Relaxed structures: TaNb3N4

The amount of Bi in TaNb3N4 was varied, by putting it in place of one Nb atom (site 1 of 2) in cells of 32 and 16 atoms. In each cell the atoms and the lattice relaxed.

Bi substituting for Nb (site 1 of 2) in TaNb3N4 (Imm2), 8.33% Bi, relaxed in r2SCAN (VASP):
{"group": "Fmm2", "cell": {"a": 5.937, "b": 23.293, "c": 10.289}, "sites": [["Bi", "4a", 0, 0, 0.6666], ["N", "8c", 0, 0.0608, 0.335], ["N", "8c", 0, 0.0681, 0.8446], ["N", "8c", 0, 0.1885, 0.8326], ["N", "8c", 0, 0.1887, 0.3319], ["N", "16e", 0.235, 0.0684, 0.0774], ["N", "16e", 0.2489, 0.1888, 0.0841], ["Nb", "4a", 0, 0, 0.166], ["Nb", "8b", 0.25, 0.25, 0.4158], ["Nb", "8c", 0, 0.1262, 0.1649], ["Nb", "8c", 0, 0.1269, 0.6665], ["Nb", "16e", 0.2477, 0.1266, 0.9173], ["Ta", "8c", 0, 0.25, 0.6673], ["Ta", "8d", 0.2493, 0, 0.9176]]}

Bi substituting for Nb (site 1 of 2) in TaNb3N4 (Imm2), 8.33% Bi, relaxed in PBEsol (VASP):
{"group": "Fmm2", "cell": {"a": 5.902, "b": 23.137, "c": 10.227}, "sites": [["Bi", "4a", 0, 0, 0.6666], ["N", "8c", 0, 0.0613, 0.3347], ["N", "8c", 0, 0.0682, 0.8447], ["N", "8c", 0, 0.1884, 0.8328], ["N", "8c", 0, 0.1887, 0.3321], ["N", "16e", 0.2345, 0.0684, 0.0773], ["N", "16e", 0.249, 0.1887, 0.084], ["Nb", "4a", 0, 0, 0.166], ["Nb", "8b", 0.25, 0.25, 0.4159], ["Nb", "8c", 0, 0.1262, 0.1652], ["Nb", "8c", 0, 0.1268, 0.6665], ["Nb", "16e", 0.248, 0.1266, 0.9172], ["Ta", "8c", 0, 0.2499, 0.6673], ["Ta", "8d", 0.2494, 0, 0.9175]]}

Bi substituting for Nb (site 1 of 2) in TaNb3N4 (Imm2), 16.7% Bi, relaxed in r2SCAN (VASP):
16
Lattice="-5.9856 0 0.0008 -2.9935 0 5.1907 -1.4961 5.8681 -2.5949" pbc="T T T"
N -6.079 4.288 -1.793
N -2.899 4.287 -1.797
Nb -4.501 2.921 -0.861
Nb -1.482 2.939 -0.878
N -4.583 1.58 0.801
N -1.403 1.582 0.798
N -7.477 4.458 0.88
N -4.491 4.295 0.985
Nb -5.994 0 1.718
Bi -2.99 0 1.729
Nb -5.971 2.929 1.718
Nb -3.005 2.947 1.734
N -5.981 1.411 3.474
N -2.995 1.573 3.58
Ta -7.492 0 4.339
Ta -4.487 0 4.344

Bi substituting for Nb (site 1 of 2) in TaNb3N4 (Imm2), 16.7% Bi, relaxed in PBEsol (VASP):
16
Lattice="-5.9519 0 0.0005 -2.9764 0 5.1602 -1.4877 5.8273 -2.5798" pbc="T T T"
N -6.048 4.257 -1.785
N -2.879 4.258 -1.787
Nb -4.474 2.903 -0.856
Nb -1.475 2.919 -0.871
N -4.56 1.57 0.795
N -1.391 1.569 0.793
N -7.436 4.417 0.872
N -4.464 4.262 0.981
Nb -5.961 0 1.709
Bi -2.976 0 1.72
Nb -5.939 2.908 1.71
Nb -2.986 2.924 1.724
N -5.948 1.411 3.451
N -2.977 1.566 3.561
Ta -7.449 0 4.312
Ta -4.462 0 4.318
